Monoclinic CoPd2Ni from first principles

CoPd2Ni was derived from CoPt2Ni (Cm; itself made from Co by substitution) by replacing Pt by Pd.

How was it computed?
We optimised the atoms and lattice with plane-wave PBEsol in GPAW, keeping the symmetry. For comparison we relaxed it with the machine-learned potential SevenNet-l3i5.

Computing times, on virtual CPUs of a shared server
Method | k-points | One run
PBEsol (GPAW) | 14×14×8 | 10 min on 8 CPUs
SevenNet-l3i5 | n/a | under 1 s on 1 CPU
One run is the wall time to compute the 4-atom cell from scratch, at fixed geometry with those k-points, plus any analysis of its bands, orbitals and charges, which differs between methods.

The density of states is a broadened average over interpolated bands, and can be 20% or more from the value at the Fermi level itself. The Fermi velocity is from interpolated bands, which at times puts it 10 to 20% too low. The spins were started parallel, and another order may lie lower.

What does the calculation predict?
Formation energy (eV/atom): PBEsol gives 0.049, SevenNet-l3i5 gives 0.037
Spin moment per atom (μB): PBEsol gives 0.80
Volume per atom (Å³): PBEsol gives 12.69, SevenNet-l3i5 gives 13.36
Bulk modulus (GPa): SevenNet-l3i5 gives 182
Density of states at E_F (states/eV per atom): PBEsol gives 1.14
Mean Fermi velocity (10⁵ m/s): PBEsol gives 2.7

It has no band gap in PBEsol, and the states at the Fermi level are mainly Ni d, Co d and Pd d.

What is known of its stability?
At 0 K, SevenNet-l3i5 finds no imaginary vibration in a supercell of 32 atoms. In PBEsol it is unstable against its elements.

Where are the atoms?
data_CoPd2Ni
_symmetry_space_group_name_H-M 'Cm'
_symmetry_Int_Tables_number 8
_cell_length_a 8.746
_cell_length_b 2.645
_cell_length_c 4.488
_cell_angle_alpha 90
_cell_angle_beta 102
_cell_angle_gamma 90
loop_
_atom_site_label
_atom_site_fract_x
_atom_site_fract_y
_atom_site_fract_z
Co1 0.9917 0 0.0011
Ni1 0.2584 0 0.7499
Pd1 0.5059 0 0.5186
Pd2 0.7441 0 0.2304